Relaxed structures: TaVO5

One point defect at a time was put into TaVO5: V vacancy; V-on-Ta antisite. The perfect cell has 28 atoms. Its lattice was held, and the atoms relaxed.

TaVO5 (P4/nmm), relaxed in PBEsol (VASP):
{"group": "P4/nmm", "origin": 2, "cell": {"a": 6.814, "c": 3.967}, "sites": [["O", "2c", 0.25, 0.25, 0.2471], ["O", "8i", 0.0408, 0.75, 0.2623], ["Ta", "2c", 0.25, 0.25, 0.7832], ["V", "2b", 0.25, 0.75, 0.5]]}

A neutral V vacancy in TaVO5 (P4/nmm), 28-atom cell, spin-polarized, relaxed in PBEsol (VASP):
{"group": "I-42m", "cell": {"a": 9.637, "c": 7.934}, "sites": [["O", "8i", 0.1044, 0.1044, 0.3795], ["O", "8i", 0.1052, 0.1052, 0.9233], ["O", "8i", 0.2381, 0.2381, 0.6384], ["O", "16j", 0.1027, 0.3936, 0.8822], ["Ta", "8i", 0.2484, 0.2484, 0.8736], ["V", "2b", 0, 0, 0.5], ["V", "4c", 0, 0.5, 0]]}

A neutral V-on-Ta antisite in TaVO5 (P4/nmm), 28-atom cell, relaxed in PBEsol (VASP):
{"group": "I4mm", "cell": {"a": 9.637, "c": 7.934}, "sites": [["O", "2a", 0, 0, 0.101], ["O", "2a", 0, 0, 0.6239], ["O", "4b", 0, 0.5, 0.3788], ["O", "8c", 0.1388, 0.1388, 0.8659], ["O", "8c", 0.1453, 0.1453, 0.3654], ["O", "16e", 0.1446, 0.3531, 0.6331], ["Ta", "2a", 0, 0, 0.3988], ["Ta", "4b", 0, 0.5, 0.1109], ["V", "2a", 0, 0, 0.8941], ["V", "8c", 0.2464, 0.2464, 0.7534]]}
